Relaxed structures: HfZn2

One point defect at a time was put into HfZn2: Zn vacancy; Hf vacancy. The perfect cell has 24 atoms. Its lattice was held, and the atoms relaxed.

A neutral Zn vacancy in HfZn2 (Fd-3m), 24-atom cell, relaxed in r2SCAN (VASP):
{"group": "R-3m", "cell": {"a": 10.292, "c": 12.605}, "sites": [["Hf", "6c", 0, 0, 0.3753], ["Hf", "18h", 0.0035, 0.5018, 0.3762], ["Zn", "9e", 0, 0.5, 0], ["Zn", "18g", 0, 0.2506, 0.5], ["Zn", "18h", 0.0822, 0.1645, 0.1618]]}

A neutral Zn vacancy in HfZn2 (Fd-3m), 24-atom cell, relaxed in PBEsol (Quantum ESPRESSO):
{"group": "R-3m", "cell": {"a": 10.218, "c": 12.514}, "sites": [["Hf", "6c", 0, 0, 0.3748], ["Hf", "18h", 0.0038, 0.5019, 0.3759], ["Zn", "9e", 0, 0.5, 0], ["Zn", "18g", 0, 0.2508, 0.5], ["Zn", "18h", 0.0821, 0.1642, 0.1607]]}

A neutral Hf vacancy in HfZn2 (Fd-3m), 24-atom cell, relaxed in r2SCAN (VASP):
{"group": "P-43m", "cell": {"a": 7.278}, "sites": [["Hf", "3d", 0, 0, 0.5], ["Hf", "4e", 0.2656, 0.2656, 0.2656], ["Zn", "4e", 0.1239, 0.1239, 0.8761], ["Zn", "12i", 0.1206, 0.3722, 0.6278]]}

A neutral Hf vacancy in HfZn2 (Fd-3m), 24-atom cell, relaxed in PBEsol (Quantum ESPRESSO):
{"group": "P-43m", "cell": {"a": 7.225}, "sites": [["Hf", "3d", 0, 0, 0.5], ["Hf", "4e", 0.2655, 0.2655, 0.2655], ["Zn", "4e", 0.1239, 0.1239, 0.8761], ["Zn", "12i", 0.1212, 0.3725, 0.6275]]}
